Relaxed structures: PdTa2Te6

One point defect at a time was put into PdTa2Te6: Te vacancy (site 1 of 3); Pd-on-Te antisite (site 3 of 3); Ta vacancy. The perfect cell has 27 atoms. Its lattice was held, and the atoms relaxed.

A neutral Te vacancy (site 1 of 3) in PdTa2Te6 (C2/m), 27-atom cell, relaxed in r2SCAN+rVV10:
26
Lattice="-6.8417 -5.4041 -0.1483 -6.8417 5.4041 -0.1483 5.3269 0 -9.9455" pbc="T T T"
Pd -1.451 -5.202 -10.041
Pd -1.451 1.599 -10.041
Te -5.987 -0.021 -8.921
Te 0.5 -1.801 -8.815
Te 0.854 1.823 -8.773
Te -2.743 -5.305 -7.756
Te -2.743 1.702 -7.756
Ta -7.466 -1.801 -7.345
Ta -7.432 1.65 -7.298
Ta -0.591 0.151 -7.15
Te -6.123 -3.56 -5.55
Te -6.123 -0.043 -5.55
Te -6.201 3.603 -5.638
Te -2.171 -3.581 -4.693
Te -2.171 -0.022 -4.693
Te -2.193 3.603 -4.711
Ta -7.749 -0.015 -3.06
Ta -0.836 -1.801 -2.885
Ta -0.907 1.816 -2.912
Te -5.622 -5.366 -2.473
Te -5.655 -1.801 -2.547
Te -5.622 1.764 -2.473
Te -9.258 -1.801 -1.498
Te -9.067 1.82 -1.388
Te -2.226 -0.018 -1.24
Pd -6.956 -1.801 -0.279

A neutral Te vacancy (site 1 of 3) in PdTa2Te6 (C2/m), 27-atom cell, relaxed in rVV10:
26
Lattice="-6.8806 -5.4667 -0.1363 -6.8806 5.4667 -0.1363 5.3785 0 -10.118" pbc="T T T"
Pd -1.439 -5.196 -10.194
Pd -1.438 1.551 -10.194
Te 0.558 -1.822 -8.954
Te -5.969 -0.02 -9.043
Te 0.912 1.842 -8.906
Te -2.763 -5.363 -7.874
Te -2.763 1.719 -7.874
Ta -7.484 -1.822 -7.449
Ta -7.456 1.671 -7.411
Ta -0.576 0.151 -7.275
Te -6.196 3.644 -5.714
Te -6.122 -3.604 -5.624
Te -6.122 -0.041 -5.624
Te -2.196 -3.62 -4.776
Te -2.196 -0.025 -4.776
Te -2.226 3.644 -4.792
Ta -7.797 -0.016 -3.092
Ta -0.916 1.838 -2.956
Ta -0.842 -1.822 -2.926
Te -5.666 -1.822 -2.577
Te -5.636 -5.428 -2.498
Te -5.636 1.783 -2.498
Te -9.341 -1.822 -1.511
Te -9.146 1.841 -1.399
Te -2.265 -0.019 -1.263
Pd -7.001 -1.822 -0.257

A neutral Pd-on-Te antisite (site 3 of 3) in PdTa2Te6 (C2/m), 27-atom cell, relaxed in r2SCAN+rVV10:
27
Lattice="-6.8417 -5.4041 -0.1483 -6.8417 5.4041 -0.1483 5.3269 0 -9.9455" pbc="T T T"
Pd -8.232 0 -10.035
Te 0.775 -1.786 -8.845
Te 0.775 1.786 -8.845
Te -5.987 0 -8.539
Te -2.792 -1.745 -7.854
Te -2.792 1.745 -7.854
Te -9.617 0 -7.825
Ta -0.77 -3.443 -7.238
Ta -0.644 0 -7.216
Ta -0.77 3.443 -7.238
Pd -6.735 0 -5.766
Te -6.15 -3.569 -5.61
Te -6.15 3.569 -5.61
Te -8.923 -1.808 -4.828
Te -8.923 1.808 -4.828
Te -2.149 0 -4.628
Ta -7.7 0 -3.08
Ta -0.811 -1.817 -2.866
Ta -0.811 1.817 -2.866
Te -5.582 -1.761 -2.592
Te -5.582 1.761 -2.592
Te -12.417 0 -2.488
Te -9.129 -1.804 -1.453
Te -9.129 1.804 -1.453
Te -2.112 0 -1.163
Pd -6.82 -1.846 -0.213
Pd -6.82 1.846 -0.213

A neutral Pd-on-Te antisite (site 3 of 3) in PdTa2Te6 (C2/m), 27-atom cell, relaxed in rVV10:
27
Lattice="-6.8806 -5.4667 -0.1363 -6.8806 5.4667 -0.1363 5.3785 0 -10.118" pbc="T T T"
Pd -8.264 0 -10.187
Te 0.827 -1.812 -8.978
Te 0.827 1.812 -8.978
Te -5.965 0 -8.688
Te -2.788 -1.776 -7.97
Te -2.788 1.776 -7.97
Te -9.667 0 -7.921
Ta -0.732 -3.508 -7.335
Ta -0.618 0 -7.335
Ta -0.732 3.508 -7.335
Pd -6.684 0 -5.817
Te -6.152 -3.608 -5.67
Te -6.152 3.608 -5.67
Te -2.147 -3.631 -4.758
Te -2.147 3.631 -4.758
Te -2.187 0 -4.709
Ta -7.748 0 -3.135
Ta -0.83 -1.843 -2.913
Ta -0.83 1.843 -2.913
Te -5.595 -1.784 -2.628
Te -5.595 1.784 -2.628
Te -12.482 0 -2.511
Te -9.207 -1.816 -1.468
Te -9.207 1.816 -1.468
Te -2.168 0 -1.193
Pd -6.855 -1.907 -0.207
Pd -6.855 1.907 -0.207

A neutral Ta vacancy in PdTa2Te6 (C2/m), 27-atom cell, relaxed in r2SCAN+rVV10:
26
Lattice="-6.8417 -5.4041 -0.1483 -6.8417 5.4041 -0.1483 5.3269 0 -9.9455" pbc="T T T"
Pd -1.514 -5.256 -10.092
Pd -1.441 -1.801 -10.062
Pd -1.514 1.653 -10.092
Te -6.065 -0.001 -8.98
Te 0.777 1.802 -8.832
Te 0.832 -1.801 -8.704
Te -2.774 -1.801 -7.786
Te -2.766 1.828 -7.772
Te -2.766 5.377 -7.772
Ta -7.486 -1.801 -7.359
Ta -7.552 1.757 -7.383
Ta -0.71 0.044 -7.235
Te -6.159 -3.624 -5.599
Te -6.159 0.021 -5.599
Te 0.17 -1.801 -5.282
Te -2.181 -3.646 -4.732
Te -2.181 0.043 -4.732
Te -2.164 3.603 -4.659
Ta -7.641 0.025 -3.039
Ta -0.799 1.777 -2.891
Te -5.539 -1.801 -2.474
Te -5.557 -5.342 -2.427
Te -5.557 1.74 -2.427
Te -9.078 1.802 -1.477
Te -9.052 -1.801 -1.406
Te -2.237 -0.001 -1.328

A neutral Ta vacancy in PdTa2Te6 (C2/m), 27-atom cell, relaxed in rVV10:
26
Lattice="-6.8806 -5.4667 -0.1363 -6.8806 5.4667 -0.1363 5.3785 0 -10.118" pbc="T T T"
Pd -1.414 -1.822 -10.19
Te -6.069 -0.004 -9.118
Te 0.812 1.826 -8.982
Te 0.916 -1.822 -8.823
Te -2.786 -1.822 -7.877
Te -2.784 1.84 -7.889
Te 4.097 -0.017 -7.753
Ta -7.517 -1.822 -7.464
Ta -7.562 1.782 -7.489
Ta -0.682 0.04 -7.353
Te -6.16 -3.658 -5.666
Te -6.16 0.013 -5.666
Te 0.286 -1.822 -5.415
Te -2.207 -3.682 -4.812
Te -2.207 0.038 -4.812
Te -2.204 3.644 -4.723
Ta -7.683 0.032 -3.065
Ta -0.802 1.791 -2.929
Te -12.459 0.03 -2.601
Te -5.551 -1.822 -2.48
Te -5.578 1.792 -2.465
Te -9.184 1.818 -1.498
Te -9.113 -1.822 -1.404
Te -2.303 0.005 -1.362
Pd -6.9 -5.261 -0.148
Pd -6.9 1.617 -0.148
